Relaxed structures: CoNiW2P4

In CoNiW2P4, every Ni atom was replaced by Cu or Pt. Each began in the structure of CoNiW2P4, and the atoms and the lattice relaxed within its symmetry.

CoNiW2P4 (P-3m1), relaxed in rev-vdW-DF2 (VASP):
{"group": "P-3m1", "cell": {"a": 3.314, "c": 11.203}, "sites": [["Co", "1a", 0, 0, 0], ["Ni", "1b", 0, 0, 0.5], ["P", "2d", "1/3", "2/3", 0.1062], ["P", "2d", "1/3", "2/3", 0.3861], ["W", "2c", 0, 0, 0.2476]]}

CoNiW2P4 (P-3m1), relaxed in OFR2 (VASP):
{"group": "P-3m1", "cell": {"a": 3.305, "c": 11.136}, "sites": [["Co", "1a", 0, 0, 0], ["Ni", "1b", 0, 0, 0.5], ["P", "2d", "1/3", "2/3", 0.1063], ["P", "2d", "1/3", "2/3", 0.3862], ["W", "2c", 0, 0, 0.2478]]}

CoNiW2P4 (P-3m1), relaxed in r2SCAN+rVV10 (our DFT code):
{"group": "P-3m1", "cell": {"a": 3.302, "c": 11.134}, "sites": [["Co", "1a", 0, 0, 0], ["Ni", "1b", 0, 0, 0.5], ["P", "2d", "1/3", "2/3", 0.106], ["P", "2d", "1/3", "2/3", 0.3863], ["W", "2c", 0, 0, 0.2478]]}

CoNiW2P4 (P-3m1), relaxed in HSE06 (our DFT code):
{"group": "P-3m1", "cell": {"a": 3.284, "c": 11.172}, "sites": [["Co", "1a", 0, 0, 0], ["Ni", "1b", 0, 0, 0.5], ["P", "2d", "1/3", "2/3", 0.1052], ["P", "2d", "1/3", "2/3", 0.385], ["W", "2c", 0, 0, 0.2475]]}

CoNiW2P4 (P-3m1), relaxed in HISS+SOC (our DFT code):
{"group": "P-3m1", "cell": {"a": 3.266, "c": 11.159}, "sites": [["Co", "1a", 0, 0, 0], ["Ni", "1b", 0, 0, 0.5], ["P", "2d", "1/3", "2/3", 0.1053], ["P", "2d", "1/3", "2/3", 0.3849], ["W", "2c", 0, 0, 0.248]]}

CoCuW2P4 (P-3m1), relaxed in PBEsol (our DFT code):
{"group": "P-3m1", "cell": {"a": 3.331, "c": 11.208}, "sites": [["Co", "1a", 0, 0, 0], ["Cu", "1b", 0, 0, 0.5], ["P", "2d", "1/3", "2/3", 0.102], ["P", "2d", "1/3", "2/3", 0.3761], ["W", "2c", 0, 0, 0.2427]]}

CoCuW2P4 (P-3m1), relaxed in rev-vdW-DF2 (VASP):
{"group": "P-3m1", "cell": {"a": 3.351, "c": 11.358}, "sites": [["Co", "1a", 0, 0, 0], ["Cu", "1b", 0, 0, 0.5], ["P", "2d", "1/3", "2/3", 0.1028], ["P", "2d", "1/3", "2/3", 0.3743], ["W", "2c", 0, 0, 0.2418]]}

CoCuW2P4 (P-3m1), relaxed in r2SCAN+rVV10 (our DFT code):
{"group": "P-3m1", "cell": {"a": 3.34, "c": 11.277}, "sites": [["Co", "1a", 0, 0, 0], ["Cu", "1b", 0, 0, 0.5], ["P", "2d", "1/3", "2/3", 0.1027], ["P", "2d", "1/3", "2/3", 0.3746], ["W", "2c", 0, 0, 0.2424]]}

CoCuW2P4 (P-3m1), relaxed in HSE06 (our DFT code):
{"group": "P-3m1", "cell": {"a": 3.317, "c": 11.454}, "sites": [["Co", "1a", 0, 0, 0], ["Cu", "1b", 0, 0, 0.5], ["P", "2d", "1/3", "2/3", 0.1006], ["P", "2d", "1/3", "2/3", 0.3702], ["W", "2c", 0, 0, 0.2398]]}

CoCuW2P4 (P-3m1), relaxed in HISS+SOC (our DFT code):
{"group": "P-3m1", "cell": {"a": 3.288, "c": 11.593}, "sites": [["Co", "1a", 0, 0, 0], ["Cu", "1b", 0, 0, 0.5], ["P", "2d", "1/3", "2/3", 0.0994], ["P", "2d", "1/3", "2/3", 0.3672], ["W", "2c", 0, 0, 0.2378]]}

CoPtW2P4 (P-3m1), relaxed in PBEsol (our DFT code):
{"group": "P-3m1", "cell": {"a": 3.342, "c": 11.445}, "sites": [["Co", "1a", 0, 0, 0], ["P", "2d", "1/3", "2/3", 0.0999], ["P", "2d", "1/3", "2/3", 0.3685], ["Pt", "1b", 0, 0, 0.5], ["W", "2c", 0, 0, 0.2365]]}

CoPtW2P4 (P-3m1), relaxed in rev-vdW-DF2 (VASP):
{"group": "P-3m1", "cell": {"a": 3.361, "c": 11.565}, "sites": [["Co", "1a", 0, 0, 0], ["P", "2d", "1/3", "2/3", 0.1009], ["P", "2d", "1/3", "2/3", 0.368], ["Pt", "1b", 0, 0, 0.5], ["W", "2c", 0, 0, 0.2363]]}

CoPtW2P4 (P-3m1), relaxed in OFR2 (VASP):
{"group": "P-3m1", "cell": {"a": 3.355, "c": 11.482}, "sites": [["Co", "1a", 0, 0, 0], ["P", "2d", "1/3", "2/3", 0.1011], ["P", "2d", "1/3", "2/3", 0.3683], ["Pt", "1b", 0, 0, 0.5], ["W", "2c", 0, 0, 0.2368]]}

CoPtW2P4 (P-3m1), relaxed in r2SCAN+rVV10 (our DFT code):
{"group": "P-3m1", "cell": {"a": 3.352, "c": 11.478}, "sites": [["Co", "1a", 0, 0, 0], ["P", "2d", "1/3", "2/3", 0.1009], ["P", "2d", "1/3", "2/3", 0.3683], ["Pt", "1b", 0, 0, 0.5], ["W", "2c", 0, 0, 0.2371]]}

CoPtW2P4 (P-3m1), relaxed in HSE06 (our DFT code):
{"group": "P-3m1", "cell": {"a": 3.337, "c": 11.495}, "sites": [["Co", "1a", 0, 0, 0], ["P", "2d", "1/3", "2/3", 0.1004], ["P", "2d", "1/3", "2/3", 0.3678], ["Pt", "1b", 0, 0, 0.5], ["W", "2c", 0, 0, 0.2377]]}

CoPtW2P4 (P-3m1), relaxed in HISS+SOC (our DFT code):
{"group": "P-3m1", "cell": {"a": 3.32, "c": 11.47}, "sites": [["Co", "1a", 0, 0, 0], ["P", "2d", "1/3", "2/3", 0.1007], ["P", "2d", "1/3", "2/3", 0.3681], ["Pt", "1b", 0, 0, 0.5], ["W", "2c", 0, 0, 0.2382]]}

CoPtW2P4 (P-3m1), held on the lattice of CoNiW2P4, relaxed in r2SCAN (our DFT code):
{"group": "P-3m1", "cell": {"a": 3.31, "c": 11.154}, "sites": [["Co", "1a", 0, 0, 0], ["P", "2d", "1/3", "2/3", 0.099], ["P", "2d", "1/3", "2/3", 0.3689], ["Pt", "1b", 0, 0, 0.5], ["W", "2c", 0, 0, 0.2373]]}

CoPtW2P4 (P-3m1), held on the lattice of CoNiW2P4, relaxed in PBEsol (our DFT code):
{"group": "P-3m1", "cell": {"a": 3.292, "c": 11.089}, "sites": [["Co", "1a", 0, 0, 0], ["P", "2d", "1/3", "2/3", 0.0981], ["P", "2d", "1/3", "2/3", 0.3693], ["Pt", "1b", 0, 0, 0.5], ["W", "2c", 0, 0, 0.2369]]}

CoPtW2P4 (P-3m1), held on the lattice of CoNiW2P4, relaxed in rev-vdW-DF2 (VASP):
{"group": "P-3m1", "cell": {"a": 3.314, "c": 11.203}, "sites": [["Co", "1a", 0, 0, 0], ["P", "2d", "1/3", "2/3", 0.099], ["P", "2d", "1/3", "2/3", 0.369], ["Pt", "1b", 0, 0, 0.5], ["W", "2c", 0, 0, 0.2368]]}

CoPtW2P4 (P-3m1), held on the lattice of CoNiW2P4, relaxed in r2SCAN+rVV10 (our DFT code):
{"group": "P-3m1", "cell": {"a": 3.302, "c": 11.134}, "sites": [["Co", "1a", 0, 0, 0], ["P", "2d", "1/3", "2/3", 0.0988], ["P", "2d", "1/3", "2/3", 0.3691], ["Pt", "1b", 0, 0, 0.5], ["W", "2c", 0, 0, 0.2372]]}

CoPtW2P4 (P-3m1), held on the lattice of CoNiW2P4, relaxed in HSE06 (our DFT code):
{"group": "P-3m1", "cell": {"a": 3.285, "c": 11.171}, "sites": [["Co", "1a", 0, 0, 0], ["P", "2d", "1/3", "2/3", 0.0984], ["P", "2d", "1/3", "2/3", 0.3687], ["Pt", "1b", 0, 0, 0.5], ["W", "2c", 0, 0, 0.2374]]}

CoPtW2P4 (P-3m1), held on the lattice of CoNiW2P4, relaxed in HISS+SOC (our DFT code):
{"group": "P-3m1", "cell": {"a": 3.267, "c": 11.157}, "sites": [["Co", "1a", 0, 0, 0], ["P", "2d", "1/3", "2/3", 0.0984], ["P", "2d", "1/3", "2/3", 0.3689], ["Pt", "1b", 0, 0, 0.5], ["W", "2c", 0, 0, 0.2377]]}
